Crystal record: Zr2WCr3 (R-3m)

This crystal was derived from Zr2WMo3 (R-3m) by replacing Mo by Cr.

How was it computed?
VASP relaxed the cell in r2SCAN, with PBE PAW potentials (Cr, Zr_sv, W_sv), a 450 eV cutoff, Gaussian smearing of 0.1 eV. A copy was also relaxed with PBEsol (VASP) and the machine-learned potential PET-OMat-S.

Computing times, on virtual CPUs of a shared Intel Xeon server
Method | k-points | One run
r2SCAN (VASP) | 9×9×9 | not given
r2SCAN (GPAW) | 9×9×9 | 2.5 min on 8 CPUs
PBEsol (VASP) | 9×9×9 | not given
rSCAN (VASP) | 9×9×9 | not given
TM (VASP) | 9×9×9 | not given
PET-OMat-S | n/a | under 1 s on 1 CPU
PBEsol+DMFT (w2dynamics) | 10×10×10 | not given
One run is the wall time to compute the 6-atom cell from scratch, at fixed geometry with those k-points, plus any analysis of its bands, orbitals and charges, which differs between methods. DMFT's k-points and times are for primitive cells, which can have fewer atoms, and one run covers its bands and all the iterations of its loop.

The properties listed below are for a state with no moment on Cr. The density of states is a broadened average over interpolated bands, and can be 20% or more from the value at the Fermi level itself.

Where are the atoms?
The crystal is trigonal (R-3m). Its primitive cell in JSON:
{"lattice_angstrom": [[2.5497, 1.4721, 4.2173], [-2.5497, 1.4721, 4.2173], [0.0, -2.9442, 4.2173]], "species": ["Zr", "Zr", "Cr", "Cr", "Cr", "W"], "fractional": [[0.3762, 0.3762, 0.3762], [0.6238, 0.6238, 0.6238], [0.0, 0.0, 0.5], [0.5, 0.0, 0.0], [0.0, 0.5, 0.0], [0.0, 0.0, 0.0]]}

What does the calculation predict?
Formation energy (eV/atom): r2SCAN gives 0.119, PBEsol gives −0.045, PET-OMat-S gives −0.045
Volume per atom (Å³): r2SCAN gives 15.83, PBEsol gives 15.51, PET-OMat-S gives 16.01
Bulk modulus (GPa): PET-OMat-S gives 172
Density of states within 0.4 eV of E_F (states/eV per atom): r2SCAN gives 0.71, PBEsol gives 0.77

It has no band gap in r2SCAN, and the states at the Fermi level are mainly Cr d. Dynamical mean-field theory (PBEsol+DMFT in w2dynamics; U = 4.5 eV and J = 0.7 eV on Cr d) describes the paramagnet at 600 K. Such results depend on U and J. The paramagnet is a Fermi liquid. It has a mass enhancement of 1.2 and no large unscreened d moment.

What is known of its stability?
At 0 K, PET-OMat-S finds no imaginary vibration in a supercell of 48 atoms. In r2SCAN it is unstable against its elements.